Relaxed structures: WMoRh3Al7

In WMoRh3Al7, every Mo atom was replaced by Ti, Nb or Ta. Each began in the structure of WMoRh3Al7, and the atoms and the lattice relaxed within its symmetry.

WMoRh3Al7 (P312), relaxed in r2SCAN (VASP):
{"group": "P312", "cell": {"a": 4.912, "c": 8.387}, "sites": [["Al", "1a", 0, 0, 0], ["Al", "6l", 0.0032, 0.3408, 0.2584], ["Mo", "1c", "1/3", "2/3", 0], ["Rh", "1b", 0, 0, 0.5], ["Rh", "1d", "1/3", "2/3", 0.5], ["Rh", "1e", "2/3", "1/3", 0], ["W", "1f", "2/3", "1/3", 0.5]]}

WTaRh3Al7 (P312), relaxed in r2SCAN (VASP):
{"group": "P312", "cell": {"a": 4.91, "c": 8.581}, "sites": [["Al", "1a", 0, 0, 0], ["Al", "6l", 0.3384, 0.0009, 0.2634], ["Rh", "1b", 0, 0, 0.5], ["Rh", "1d", "1/3", "2/3", 0.5], ["Rh", "1e", "2/3", "1/3", 0], ["Ta", "1c", "1/3", "2/3", 0], ["W", "1f", "2/3", "1/3", 0.5]]}
